SrSn2 (P-3m1)

The starting structure is a calculated one, made by putting other elements into a structure from the Materials Project or the Crystallography Open Database and relaxing it with the learned potential PET-OMat.

Method
The geometry is from PBEsol (our DFT code, 420 eV cutoff) under symmetry constraints. Values from the hybrid HSE06 (our DFT code) follow a separate relaxation.

Computing times, on virtual CPUs of a shared AMD EPYC server
Method | k-points | One run
PBEsol (our DFT code) | 9×9×7 | 17 s on 1 CPU
r2SCAN (our DFT code) | 9×9×7 | 17 s on 1 CPU
HSE06 (our DFT code) | 9×9×7 | 45 s on 4 CPUs
One run is the wall time to compute the 3-atom cell from scratch, at fixed geometry with those k-points, plus any analysis of its bands, orbitals and charges, which differs between methods.

The plasma energy is the unscreened one, from the bands' slopes on the Fermi surface, which was sampled on a fine grid of its own, and not on the k-mesh. It is not the plasmon's energy, which is shifted by transitions between bands. Among metals that have been measured, Drude fits to optical data mostly come within 10% of such values for simple and noble metals. They are up to about 40% lower for transition metals and their compounds, and lower still for strongly correlated ones. The mean over directions is a root mean square, and can be far from the value in any one direction: here the values in the basal plane and along c differ by a factor of up to 1.5. The product ρλ of resistivity and mean free path follows from the Fermi surface alone, which was sampled on a fine grid of its own, and not on the k-mesh. It assumes one mean free path λ for all electrons, and gives neither ρ nor λ by itself. The smaller it is, the less resistivity a thin film's or wire's surfaces add. As a guide to real films it is rough: among metals that have been measured, fits to resistivity against thickness match it for some, and are larger for most, at times tenfold. The mean over directions is a harmonic one, and can be far from the value in any one direction: here the values in the basal plane and along c differ by a factor of up to 2.1. HSE06 tends to make a metal's bands too wide and its moments too large, so a GGA is often nearer to measurement.

Structure
The crystal is trigonal (P-3m1). Its primitive cell in extended XYZ format, in Å:
3
Lattice="4.5672 0 0 -2.2836 3.9553 0 0 0 5.3023" pbc="T T T"
Sr 0 0 0
Sn 0 2.637 2.042
Sn 2.284 1.318 3.26

Properties
Method | Formation energy (eV/atom) | Volume per atom (Å³) | Drude plasma energy (mean over directions), in eV | Resistivity times mean free path, ρλ (mean over directions), in 10⁻¹⁶ Ω m²
PBEsol | −0.557 | 31.93 | 1.80 | 86.4
HSE06 | −0.534 | 33.12 | n/a | n/a

It has no band gap in PBEsol. It has none in HSE06 either. Local-orbital vdW-DF2 in the program SIESTA disagrees on the volume per atom, giving 37.01 Å³.

Stability
At 0 K, PBEsol finds no imaginary vibration in a supercell of 54 atoms.